Computed properties of CoNiAgIr (Pmm2)

CoNiAgIr was built from CoNiAgCu (Pmm2; itself made from NiCu by substitution) by replacing Cu by Ir.

We optimised the atoms and lattice with plane-wave r2SCAN in our DFT code, keeping the symmetry. For comparison we relaxed it with the hybrid HSE06 (our DFT code) and PBEsol (our DFT code).

Computing times, on virtual CPUs of a shared AMD EPYC server
Method | k-points | One run
r2SCAN (our DFT code) | 13×8×8 | 2.9 min on 1 CPU
r2SCAN (VASP) | 13×8×8 | not given
PBEsol (our DFT code) | 13×8×8 | 78 s on 1 CPU
r2SCAN+rVV10 (our DFT code) | 13×8×8 | 1.8 min on 1 CPU
MS-B86bl (VASP) | 13×8×8 | not given
HSE06 (our DFT code) | 11×7×7 | 83 s on 6 CPUs
PBEsol+DMFT (w2dynamics) | 18×12×10 | not given
One run is the wall time to compute the 4-atom cell from scratch, at fixed geometry with those k-points, plus any analysis of its bands, orbitals and charges, which differs between methods. DMFT's k-points and times are for primitive cells, which can have fewer atoms, and one run covers its bands and all the iterations of its loop.

r2SCAN tends to overstate a metal's moments. HSE06 tends to make a metal's bands too wide and its moments too large, so a GGA is often nearer to measurement. Bulk CoNiAgIr was computed with parallel spins. At its relaxed geometry under PBEsol, the lower of two antiparallel starts ends about 20 meV per magnetic atom higher, and no other order was tried. That test may not hold for r2SCAN, which finds much larger moments.

Method | Formation energy (eV/atom) | Spin moment per atom (μB) | Volume per atom (Å³) | Bulk modulus (GPa)
r2SCAN | 0.323 | 0.92 | 13.69 | n/a
HSE06 | 0.135 | 1.06 | 14.35 | n/a
PBEsol | 0.336 | 0.65 | 13.15 | 194

It has no band gap in r2SCAN, and the states at the Fermi level are mainly Ni d, Co d and Ir d. It has none in HSE06 either. Local-orbital PBEsol in the program CP2K has no result, as it didn't converge within the allowed steps. Dynamical mean-field theory (PBEsol+DMFT in w2dynamics; U = 7.3 eV and J = 0.88 eV on Co d; U = 8.5 eV and J = 0.93 eV on Ni d) describes the paramagnet at 600 K. Such results depend on U and J. The paramagnet is a metal whose quasiparticles are damped, so its mass enhancement is rough. It has a mass enhancement of 2.7 and unscreened d moments of up to 1.2 μB.

At 0 K, r2SCAN finds no imaginary vibration at the zone centre, though HSE06 finds it unstable, with imaginary vibration at the zone centre (down to 66i cm⁻¹). In r2SCAN it is unstable against its elements.

data_CoNiAgIr
_symmetry_space_group_name_H-M 'Pmm2'
_symmetry_Int_Tables_number 25
_cell_length_a 2.709
_cell_length_b 4.216
_cell_length_c 4.796
_cell_angle_alpha 90
_cell_angle_beta 90
_cell_angle_gamma 90
loop_
_atom_site_label
_atom_site_fract_x
_atom_site_fract_y
_atom_site_fract_z
Co1 0 0 0.8689
Ni1 0.5 0 0.3007
Ir1 0.5 0.5 0.9966
Ag1 0 0.5 0.5005